Relaxed structures: Y4HfZrO10

In Y4HfZrO10, a fraction x of the Y atoms was replaced by Sc. Every composition used one cell of 16 atoms with 4 of these sites, and the atoms and the lattice relaxed.

Y4HfZrO10 (Amm2), relaxed in r2SCAN (VASP):
{"group": "Amm2", "cell": {"a": 10.851, "b": 4.096, "c": 11.186}, "sites": [["Hf", "2a", 0, 0, 0.1771], ["O", "2a", 0, 0, 0.7336], ["O", "2b", 0.5, 0, 0.2619], ["O", "4c", 0.1301, 0, 0.0491], ["O", "4c", 0.1607, 0, 0.2915], ["O", "4c", 0.3348, 0, 0.7093], ["O", "4c", 0.3682, 0, 0.9517], ["Y", "4c", 0.1825, 0, 0.8606], ["Y", "4c", 0.3149, 0, 0.1398], ["Zr", "2b", 0.5, 0, 0.8232]]}

Y3ScHfZrO10 (Cm), relaxed in PBE (VASP):
{"group": "Cm", "cell": {"a": 11.058, "b": 4.08, "c": 10.823, "beta": 90.64}, "sites": [["Hf", "2a", 0.3211, 0.5, 0.995], ["O", "2a", 0.0479, 0, 0.3706], ["O", "2a", 0.0528, 0, 0.6393], ["O", "2a", 0.2008, 0.5, 0.8336], ["O", "2a", 0.2061, 0.5, 0.1565], ["O", "2a", 0.241, 0.5, 0.5027], ["O", "2a", 0.262, 0, 0.9907], ["O", "2a", 0.2901, 0, 0.3352], ["O", "2a", 0.2913, 0, 0.6729], ["O", "2a", 0.4476, 0.5, 0.131], ["O", "2a", 0.4613, 0.5, 0.8729], ["Sc", "2a", 0.141, 0, 0.8126], ["Y", "2a", 0.1372, 0, 0.1793], ["Y", "2a", 0.359, 0.5, 0.3148], ["Y", "2a", 0.3622, 0.5, 0.6898], ["Zr", "2a", 0.1784, 0, 0.503]]}

Y2Sc2HfZrO10 (Cm), relaxed in PBE (VASP):
{"group": "Cm", "cell": {"a": 10.894, "b": 4.043, "c": 10.71, "beta": 90.04}, "sites": [["Hf", "2a", 0.3194, 0.5, 0.9978], ["O", "2a", 0.0379, 0, 0.3735], ["O", "2a", 0.0561, 0, 0.6397], ["O", "2a", 0.2012, 0.5, 0.8339], ["O", "2a", 0.2056, 0.5, 0.164], ["O", "2a", 0.2447, 0.5, 0.4932], ["O", "2a", 0.2594, 0, 0.9932], ["O", "2a", 0.2934, 0, 0.6682], ["O", "2a", 0.2982, 0, 0.3302], ["O", "2a", 0.4431, 0.5, 0.1387], ["O", "2a", 0.4616, 0.5, 0.875], ["Sc", "2a", 0.1419, 0, 0.8131], ["Sc", "2a", 0.3578, 0.5, 0.3111], ["Y", "2a", 0.1354, 0, 0.184], ["Y", "2a", 0.3642, 0.5, 0.6864], ["Zr", "2a", 0.1802, 0, 0.4978]]}

YSc3HfZrO10 (Cm), relaxed in PBE (VASP):
{"group": "Cm", "cell": {"a": 10.7, "b": 4.0, "c": 10.651, "beta": 90.75}, "sites": [["Hf", "2a", 0.3168, 0.5, 0.9944], ["O", "2a", 0.0415, 0, 0.3729], ["O", "2a", 0.0459, 0, 0.6363], ["O", "2a", 0.2007, 0.5, 0.8253], ["O", "2a", 0.2061, 0.5, 0.1635], ["O", "2a", 0.2507, 0.5, 0.5031], ["O", "2a", 0.2545, 0, 0.9904], ["O", "2a", 0.3006, 0, 0.3346], ["O", "2a", 0.3009, 0, 0.6744], ["O", "2a", 0.4429, 0.5, 0.1363], ["O", "2a", 0.4566, 0.5, 0.8676], ["Sc", "2a", 0.1401, 0, 0.8081], ["Sc", "2a", 0.3604, 0.5, 0.3135], ["Sc", "2a", 0.3627, 0.5, 0.6913], ["Y", "2a", 0.1364, 0, 0.1849], ["Zr", "2a", 0.1832, 0, 0.5033]]}

Sc4HfZrO10 (Amm2), relaxed in r2SCAN (VASP):
{"group": "Amm2", "cell": {"a": 10.512, "b": 3.94, "c": 10.439}, "sites": [["Hf", "2a", 0, 0, 0.186], ["O", "2a", 0, 0, 0.7514], ["O", "2b", 0.5, 0, 0.2438], ["O", "4c", 0.1324, 0, 0.0472], ["O", "4c", 0.1702, 0, 0.3015], ["O", "4c", 0.3255, 0, 0.6994], ["O", "4c", 0.3656, 0, 0.9537], ["Sc", "4c", 0.1887, 0, 0.8619], ["Sc", "4c", 0.3085, 0, 0.1386], ["Zr", "2b", 0.5, 0, 0.8143]]}

Sc4HfZrO10 (Amm2), relaxed in PBE (VASP):
{"group": "Amm2", "cell": {"a": 10.581, "b": 3.956, "c": 10.498}, "sites": [["Hf", "2a", 0, 0, 0.1857], ["O", "2a", 0, 0, 0.7512], ["O", "2b", 0.5, 0, 0.2447], ["O", "4c", 0.1329, 0, 0.0468], ["O", "4c", 0.1703, 0, 0.3015], ["O", "4c", 0.326, 0, 0.6993], ["O", "4c", 0.3657, 0, 0.9539], ["Sc", "4c", 0.1896, 0, 0.862], ["Sc", "4c", 0.3082, 0, 0.1384], ["Zr", "2b", 0.5, 0, 0.8147]]}
